CrGa4 (Immm)

CrGa4 was derived from MoGa4 (Immm; itself made from CrB4 by substitution) by replacing Mo by Cr.

Structure relaxed by PBE in the program GPAW. Relaxed separately: the machine-learned potential PET-OMat-S.

Computing times, on virtual CPUs of a shared server
Method | k-points | One run
PBE (GPAW) | 10×10×10 | 91 s on 8 CPUs
PET-OMat-S | n/a | under 1 s on 1 CPU
One run is the wall time to compute the 5-atom cell from scratch, at fixed geometry with those k-points, plus any analysis of its bands, orbitals and charges, which differs between methods.

A machine-learned potential finds that this structure, once disturbed, distorts and gains at least 62 meV per atom. The density of states is a broadened average over interpolated bands, and can be 20% or more from the value at the Fermi level itself. Bulk CrGa4 was computed with parallel spins. At its relaxed geometry under PBE, the lower of two antiparallel starts ends about 55 meV per magnetic atom lower, so the moment, gap and stability given are not the ground state's.

The crystal is orthorhombic (Immm). Its primitive cell in POSCAR format:
CrGa4
1.0
-2.2106 2.9279 3.6167
2.2106 -2.9279 3.6167
2.2106 2.9279 -3.6167
Ga Cr
4 1
Direct
0.5641 0.3302 0.2339
0.0963 0.3302 0.7661
0.9037 0.6698 0.2339
0.4359 0.6698 0.7661
0 0 0

At 0 K, PET-OMat-S finds it unstable, with imaginary vibration at the zone centre (down to 52i cm⁻¹). In PBE it is unstable against its elements.

Property | PBE | PET-OMat-S
Formation energy (eV/atom) | 0.152 | 0.139
Spin moment per atom (μB) | 0.60 | n/a
Volume per atom (Å³) | 18.73 | 18.23
Density of states at E_F (states/eV per atom) | 0.55 | n/a

It has no band gap in PBE.